Relaxed structures: Ti3Rh

In Ti3Rh, every Ti atom was replaced by Nb, Hf or Ta. Each began in the structure of Ti3Rh, and the atoms and the lattice relaxed within its symmetry.

Ti3Rh (Cmcm), relaxed in PBEsol (our DFT code):
{"group": "Cmcm", "cell": {"a": 6.315, "b": 8.777, "c": 4.381}, "sites": [["Rh", "4c", 0, 0.3716, 0.25], ["Ti", "4c", 0, 0.1049, 0.75], ["Ti", "8g", 0.2429, 0.3736, 0.75]]}

Ti3Rh (Cmcm), relaxed in LDA (VASP):
{"group": "Cmcm", "cell": {"a": 6.233, "b": 8.67, "c": 4.344}, "sites": [["Rh", "4c", 0, 0.3719, 0.25], ["Ti", "4c", 0, 0.1053, 0.75], ["Ti", "8g", 0.2443, 0.3731, 0.75]]}

Ti3Rh (Cmcm), relaxed in mBEEF (VASP):
{"group": "Cmcm", "cell": {"a": 6.39, "b": 8.861, "c": 4.365}, "sites": [["Rh", "4c", 0, 0.3703, 0.25], ["Ti", "4c", 0, 0.103, 0.75], ["Ti", "8g", 0.2408, 0.3748, 0.75]]}

Ti3Rh (Cmcm), relaxed in r2SCAN+SOC (our DFT code):
{"group": "Cmcm", "cell": {"a": 6.382, "b": 8.896, "c": 4.399}, "sites": [["Rh", "4c", 0, 0.371, 0.25], ["Ti", "4c", 0, 0.1024, 0.75], ["Ti", "8g", 0.2418, 0.3743, 0.75]]}

Ti3Rh (Cmcm), relaxed in HSE06 (our DFT code):
{"group": "Cmcm", "cell": {"a": 6.415, "b": 8.903, "c": 4.361}, "sites": [["Rh", "4c", 0, 0.3716, 0.25], ["Ti", "4c", 0, 0.0992, 0.75], ["Ti", "8g", 0.2406, 0.3751, 0.75]]}

Nb3Rh (Cmcm), relaxed in r2SCAN (our DFT code):
{"group": "Cmcm", "cell": {"a": 6.451, "b": 9.157, "c": 4.541}, "sites": [["Nb", "4c", 0, 0.1281, 0.75], ["Nb", "8g", 0.2473, 0.1238, 0.25], ["Rh", "4c", 0, 0.3776, 0.25]]}

Nb3Rh (Cmcm), relaxed in PBEsol (our DFT code):
{"group": "Cmcm", "cell": {"a": 6.4, "b": 9.086, "c": 4.508}, "sites": [["Nb", "4c", 0, 0.1281, 0.75], ["Nb", "8g", 0.2474, 0.124, 0.25], ["Rh", "4c", 0, 0.3773, 0.25]]}

Nb3Rh (Cmcm), relaxed in r2SCAN+SOC (our DFT code):
{"group": "Cmcm", "cell": {"a": 6.452, "b": 9.157, "c": 4.541}, "sites": [["Nb", "4c", 0, 0.1281, 0.75], ["Nb", "8g", 0.2473, 0.1238, 0.25], ["Rh", "4c", 0, 0.3776, 0.25]]}

Nb3Rh (Cmcm), relaxed in HSE06 (our DFT code):
{"group": "Cmcm", "cell": {"a": 6.435, "b": 9.109, "c": 4.514}, "sites": [["Nb", "4c", 0, 0.1284, 0.75], ["Nb", "8g", 0.2467, 0.1237, 0.25], ["Rh", "4c", 0, 0.3781, 0.25]]}

Hf3Rh (Cmcm), relaxed in PBEsol (our DFT code):
{"group": "Cmcm", "cell": {"a": 7.216, "b": 9.918, "c": 4.31}, "sites": [["Hf", "4c", 0, 0.1035, 0.75], ["Hf", "8g", 0.2093, 0.3824, 0.75], ["Rh", "4c", 0, 0.3273, 0.25]]}

Hf3Rh (Cmcm), relaxed in LDA (VASP):
{"group": "Cmcm", "cell": {"a": 7.118, "b": 9.845, "c": 4.263}, "sites": [["Hf", "4c", 0, 0.1033, 0.75], ["Hf", "8g", 0.2097, 0.3821, 0.75], ["Rh", "4c", 0, 0.3285, 0.25]]}

Hf3Rh (Cmcm), relaxed in mBEEF (VASP):
{"group": "Cmcm", "cell": {"a": 7.24, "b": 9.963, "c": 4.25}, "sites": [["Hf", "4c", 0, 0.1023, 0.75], ["Hf", "8g", 0.2072, 0.3831, 0.75], ["Rh", "4c", 0, 0.323, 0.25]]}

Hf3Rh (Cmcm), relaxed in r2SCAN+SOC (our DFT code):
{"group": "Cmcm", "cell": {"a": 7.355, "b": 10.058, "c": 4.277}, "sites": [["Hf", "4c", 0, 0.1036, 0.75], ["Hf", "8g", 0.2071, 0.384, 0.75], ["Rh", "4c", 0, 0.3225, 0.25]]}

Hf3Rh (Cmcm), relaxed in HSE06 (our DFT code):
{"group": "Cmcm", "cell": {"a": 7.416, "b": 10.173, "c": 4.247}, "sites": [["Hf", "4c", 0, 0.1028, 0.75], ["Hf", "8g", 0.2059, 0.3853, 0.75], ["Rh", "4c", 0, 0.3239, 0.25]]}

Ta3Rh (Cmcm), relaxed in r2SCAN (our DFT code):
{"group": "Cmcm", "cell": {"a": 6.476, "b": 9.095, "c": 4.551}, "sites": [["Rh", "4c", 0, 0.3791, 0.25], ["Ta", "4c", 0, 0.1267, 0.75], ["Ta", "8g", 0.2485, 0.1236, 0.25]]}

Ta3Rh (Cmcm), relaxed in r2SCAN+SOC (our DFT code):
{"group": "Cmcm", "cell": {"a": 6.479, "b": 9.088, "c": 4.55}, "sites": [["Rh", "4c", 0, 0.3793, 0.25], ["Ta", "4c", 0, 0.1267, 0.75], ["Ta", "8g", 0.2486, 0.1237, 0.25]]}

Ta3Rh (Cmcm), relaxed in HSE06 (our DFT code):
{"group": "Cmcm", "cell": {"a": 6.471, "b": 9.072, "c": 4.549}, "sites": [["Rh", "4c", 0, 0.38, 0.25], ["Ta", "4c", 0, 0.1272, 0.75], ["Ta", "8g", 0.2482, 0.1234, 0.25]]}

Hf3Rh (Cmcm), held on the lattice of Ti3Rh, relaxed in r2SCAN (our DFT code):
{"group": "Cmcm", "cell": {"a": 6.383, "b": 8.894, "c": 4.399}, "sites": [["Hf", "4c", 0, 0.1063, 0.75], ["Hf", "8g", 0.2388, 0.3709, 0.75], ["Rh", "4c", 0, 0.374, 0.25]]}

Hf3Rh (Cmcm), held on the lattice of Ti3Rh, relaxed in PBEsol (our DFT code):
{"group": "Cmcm", "cell": {"a": 6.315, "b": 8.777, "c": 4.381}, "sites": [["Hf", "4c", 0, 0.1084, 0.75], ["Hf", "8g", 0.2398, 0.3704, 0.75], ["Rh", "4c", 0, 0.3755, 0.25]]}

Hf3Rh (Cmcm), held on the lattice of Ti3Rh, relaxed in r2SCAN+SOC (our DFT code):
{"group": "Cmcm", "cell": {"a": 6.382, "b": 8.896, "c": 4.399}, "sites": [["Hf", "4c", 0, 0.1062, 0.75], ["Hf", "8g", 0.2386, 0.3709, 0.75], ["Rh", "4c", 0, 0.3738, 0.25]]}

Hf3Rh (Cmcm), held on the lattice of Ti3Rh, relaxed in HSE06 (our DFT code):
{"group": "Cmcm", "cell": {"a": 6.414, "b": 8.902, "c": 4.363}, "sites": [["Hf", "4c", 0, 0.1049, 0.75], ["Hf", "8g", 0.2379, 0.3711, 0.75], ["Rh", "4c", 0, 0.3744, 0.25]]}
